Relaxed structures: HfZrIn2

Films of HfZrIn2 with (010) faces were cut to different thicknesses. Each has the bulk's composition, and bare surfaces. Indices refer to the conventional cell of the ordered crystal (P21/m). The in-plane lattice was held at the bulk's, and all atoms relaxed.

HfZrIn2 (P21/m), relaxed in PBEsol (VASP):
{"group": "P2_1/m", "cell": {"a": 5.721, "b": 4.1, "c": 7.582, "beta": 90.19}, "sites": [["Hf", "2e", 0.1254, 0.25, 0.8218], ["In", "2e", 0.1554, 0.75, 0.5466], ["In", "2e", 0.3437, 0.75, 0.0438], ["Zr", "2e", 0.3711, 0.25, 0.3205]]}

The (010) surface of HfZrIn2 (P21/m), 4.1 Å film, relaxed in PBEsol (VASP):
8
Lattice="7.5823 0.0006 0 -0.0184 5.7205 0 0 0 15.0498" pbc="T T F"
In 7.383 3.403 6.068
In 3.594 5.19 6.071
Hf 6.234 0.636 7.218
Zr 2.436 2.216 7.191
Hf 1.33 5.085 7.832
Zr 5.128 3.505 7.859
In 3.97 0.532 8.979
In 0.181 2.318 8.982

The (010) surface of HfZrIn2 (P21/m), 6.1 Å film, relaxed in PBEsol (VASP):
12
Lattice="7.5823 0.0006 0 -0.0184 5.7205 0 0 0 17.0996" pbc="T T F"
In 3.178 5.577 5.888
In 7.189 3.201 6.277
Zr 2.772 2.782 6.703
Hf 6.251 0.259 7.056
In 3.791 0.706 8.55
In 0.66 1.781 8.55
Zr 5.134 3.503 8.55
Hf 1.203 4.686 8.55
Hf 6.251 0.259 10.044
Zr 2.772 2.782 10.397
In 7.189 3.201 10.822
In 3.178 5.577 11.211

The (010) surface of HfZrIn2 (P21/m), 8.2 Å film, relaxed in PBEsol (VASP):
16
Lattice="7.5823 0.0006 0 -0.0184 5.7205 0 0 0 19.1494" pbc="T T F"
In 3.858 4.88 5.947
In 7.089 2.805 6.537
Zr 2.271 1.775 6.831
Hf 6.721 5.62 7.029
Hf 1.779 4.513 8.1
In 4.35 0.624 8.45
Zr 4.768 3.414 8.578
In 0.442 1.465 9.142
In 7.122 4.256 10.007
Zr 2.796 2.307 10.572
In 3.214 5.097 10.699
Hf 5.785 1.208 11.049
Hf 0.843 0.101 12.121
Zr 5.293 3.946 12.318
In 0.475 2.916 12.612
In 3.706 0.841 13.202

The (010) surface of HfZrIn2 (P21/m), 10.2 Å film, relaxed in PBEsol (VASP):
20
Lattice="7.5823 0.0006 0 -0.0184 5.7205 0 0 0 21.1992" pbc="T T F"
In 6.888 3.431 6.264
In 3.955 3.853 6.323
Zr 1.658 1.803 6.435
Hf 6.538 0.486 7.252
Hf 1.562 4.758 7.88
In 3.892 1.153 8.152
In 0.437 2.095 9.052
Zr 5.319 3.935 9.062
Hf 5.643 1.166 10.6
Zr 2.83 2.741 10.6
In 0.2 4.778 10.6
In 3.068 5.483 10.6
In 0.437 2.095 12.147
Zr 5.319 3.935 12.137
In 3.892 1.153 13.048
Hf 1.562 4.758 13.319
Hf 6.538 0.486 13.947
Zr 1.658 1.803 14.764
In 6.888 3.431 14.935
In 3.955 3.853 14.877
